Relaxed structures: BiSb3Te6

In a sheet of BiSb3Te6, a fraction x of the Te atoms was replaced by Se. Every composition used one cell of 10 atoms with 6 of these sites, and the atoms and the in-plane lattice relaxed.

A sheet of BiSb3Te4Se2, relaxed in PBEsol (VASP):
10
Lattice="0 -7.2512 0 4.189 0 0 0 0 20.2757" pbc="T T F"
Te 0 -4.837 6.356
Se 2.095 -1.223 6.643
Sb 2.095 -6.107 8.002
Sb 0 -2.377 8.165
Te 0 -7.216 10.099
Te 2.095 -3.666 10.066
Bi 2.095 -1.245 12.096
Sb 0 -4.762 12.193
Se 0 -2.487 13.657
Te 2.095 -5.961 13.891

A sheet of BiSb3Te3Se3, relaxed in PBEsol (VASP):
10
Lattice="0 -7.1443 0 4.1434 0 0 0 0 20.1373" pbc="T T F"
Te 2.072 -1.224 6.298
Se 0 -4.795 6.673
Sb 2.072 -6.007 8.114
Sb 0 -2.39 8.085
Se 0 -7.143 9.982
Te 2.072 -3.611 10.04
Bi 2.072 -1.126 11.897
Sb 0 -4.73 12.086
Se 0 -2.394 13.453
Te 2.072 -5.873 13.853

A sheet of BiSb3TeSe5, relaxed in PBEsol (VASP):
10
Lattice="0 -7.041 0 4.0625 0 0 0 0 19.9988" pbc="T T F"
Se 2.031 -1.178 6.434
Se 0 -4.715 6.529
Sb 2.031 -5.941 7.976
Sb 0 -2.309 8.012
Se 0 0 9.914
Te 2.031 -3.56 9.966
Bi 2.031 -1.111 11.865
Sb 0 -4.699 12.055
Se 0 -2.386 13.456
Se 2.031 -5.786 13.584
